Relaxed structures: SnSi3

One point defect at a time was put into SnSi3: Si vacancy (next to 3 Si and 1 Sn); Sn vacancy; Cu interstitial. The perfect cell has 28 atoms. Its lattice was held, and the atoms relaxed.

SnSi3 (R3m), relaxed in AM05 (VASP):
{"group": "R3m", "cell": {"a": 4.045, "c": 19.914}, "sites": [["Si", "3a", 0, 0, 0.2564], ["Si", "3a", 0, 0, 0.6252], ["Si", "3a", 0, 0, 0.7429], ["Sn", "3a", 0, 0, 0.1255]]}

A neutral Si vacancy (next to 3 Si and 1 Sn) in SnSi3 (R3m), 28-atom cell, relaxed in r2SCAN (VASP):
{"group": "R3", "cell": {"a": 10.697, "c": 19.905}, "sites": [["Si", "3a", 0, 0, 0.2613], ["Si", "3a", 0, 0, 0.3799], ["Si", "9b", 0.0309, 0.8662, 0.9239], ["Si", "9b", 0.0412, 0.8126, 0.0428], ["Si", "9b", 0.0418, 0.8058, 0.4135], ["Si", "9b", 0.1329, 0.4147, 0.3799], ["Si", "9b", 0.1415, 0.4327, 0.75], ["Si", "9b", 0.1468, 0.4237, 0.2614], ["Sn", "3a", 0, 0, 0.7658], ["Sn", "9b", 0.0597, 0.8041, 0.5464], ["Sn", "9b", 0.145, 0.4109, 0.8819]]}

A neutral Si vacancy (next to 3 Si and 1 Sn) in SnSi3 (R3m), 28-atom cell, relaxed in AM05 (VASP):
{"group": "R3", "cell": {"a": 10.702, "c": 19.914}, "sites": [["Si", "3a", 0, 0, 0.2612], ["Si", "3a", 0, 0, 0.38], ["Si", "9b", 0.0296, 0.8719, 0.9226], ["Si", "9b", 0.0407, 0.8123, 0.0415], ["Si", "9b", 0.0411, 0.8049, 0.4131], ["Si", "9b", 0.1334, 0.4156, 0.3808], ["Si", "9b", 0.1417, 0.4335, 0.7494], ["Si", "9b", 0.1461, 0.4243, 0.2621], ["Sn", "3a", 0, 0, 0.7705], ["Sn", "9b", 0.0586, 0.8014, 0.5466], ["Sn", "9b", 0.1457, 0.4091, 0.8821]]}

A neutral Sn vacancy in SnSi3 (R3m), 28-atom cell, relaxed in r2SCAN (VASP):
{"group": "R3", "cell": {"a": 10.697, "c": 19.905}, "sites": [["Si", "3a", 0, 0, 0.2569], ["Si", "3a", 0, 0, 0.3753], ["Si", "3a", 0, 0, 0.7461], ["Si", "9b", 0.0312, 0.8636, 0.9216], ["Si", "9b", 0.0455, 0.8156, 0.0395], ["Si", "9b", 0.0457, 0.8051, 0.4084], ["Si", "9b", 0.1422, 0.4273, 0.7463], ["Si", "9b", 0.145, 0.4308, 0.3749], ["Si", "9b", 0.1481, 0.4246, 0.2559], ["Sn", "9b", 0.061, 0.8044, 0.5411], ["Sn", "9b", 0.1442, 0.41, 0.878]]}

A neutral Sn vacancy in SnSi3 (R3m), 28-atom cell, relaxed in AM05 (VASP):
{"group": "R3", "cell": {"a": 10.702, "c": 19.914}, "sites": [["Si", "3a", 0, 0, 0.2569], ["Si", "3a", 0, 0, 0.3755], ["Si", "3a", 0, 0, 0.7519], ["Si", "9b", 0.0297, 0.8705, 0.9205], ["Si", "9b", 0.0452, 0.8159, 0.0384], ["Si", "9b", 0.0454, 0.8044, 0.4076], ["Si", "9b", 0.1421, 0.4275, 0.7458], ["Si", "9b", 0.146, 0.4325, 0.3759], ["Si", "9b", 0.148, 0.4254, 0.2566], ["Sn", "9b", 0.0603, 0.8021, 0.5408], ["Sn", "9b", 0.1444, 0.408, 0.8782]]}

A neutral Cu interstitial in SnSi3 (R3m), 28-atom cell, relaxed in r2SCAN (VASP):
{"group": "R3", "cell": {"a": 10.697, "c": 19.905}, "sites": [["Cu", "3a", 0, 0, 0.0515], ["Si", "3a", 0, 0, 0.176], ["Si", "3a", 0, 0, 0.6906], ["Si", "3a", 0, 0, 0.808], ["Si", "9b", 0.0466, 0.8097, 0.8429], ["Si", "9b", 0.0475, 0.8098, 0.4748], ["Si", "9b", 0.0488, 0.8113, 0.3577], ["Si", "9b", 0.1397, 0.4246, 0.6901], ["Si", "9b", 0.1413, 0.4266, 0.8083], ["Si", "9b", 0.1435, 0.4295, 0.1762], ["Sn", "3a", 0, 0, 0.3081], ["Sn", "9b", 0.0484, 0.8063, 0.9732], ["Sn", "9b", 0.1465, 0.4295, 0.3063]]}

A neutral Cu interstitial in SnSi3 (R3m), 28-atom cell, relaxed in PBEsol (GPAW):
{"group": "R3", "cell": {"a": 10.675, "c": 19.861}, "sites": [["Cu", "3a", 0, 0, 0.3366], ["Si", "3a", 0, 0, 0.0942], ["Si", "3a", 0, 0, 0.4619], ["Si", "3a", 0, 0, 0.9764], ["Si", "9b", 0.0467, 0.8097, 0.1286], ["Si", "9b", 0.0477, 0.8098, 0.761], ["Si", "9b", 0.0487, 0.8112, 0.6436], ["Si", "9b", 0.1389, 0.4236, 0.9756], ["Si", "9b", 0.1416, 0.4268, 0.0941], ["Si", "9b", 0.1435, 0.4293, 0.4617], ["Sn", "3a", 0, 0, 0.5937], ["Sn", "9b", 0.0484, 0.8065, 0.2589], ["Sn", "9b", 0.1473, 0.4295, 0.5916]]}

A neutral Cu interstitial in SnSi3 (R3m), 28-atom cell, relaxed in AM05 (VASP):
{"group": "R3", "cell": {"a": 10.702, "c": 19.914}, "sites": [["Cu", "3a", 0, 0, 0.0515], ["Si", "3a", 0, 0, 0.1758], ["Si", "3a", 0, 0, 0.6909], ["Si", "3a", 0, 0, 0.8083], ["Si", "9b", 0.0467, 0.8097, 0.8425], ["Si", "9b", 0.0476, 0.8098, 0.4752], ["Si", "9b", 0.0488, 0.8111, 0.3581], ["Si", "9b", 0.1396, 0.4245, 0.6903], ["Si", "9b", 0.1418, 0.4271, 0.8083], ["Si", "9b", 0.1435, 0.4293, 0.1757], ["Sn", "3a", 0, 0, 0.308], ["Sn", "9b", 0.0483, 0.8064, 0.9731], ["Sn", "9b", 0.1467, 0.4295, 0.306]]}
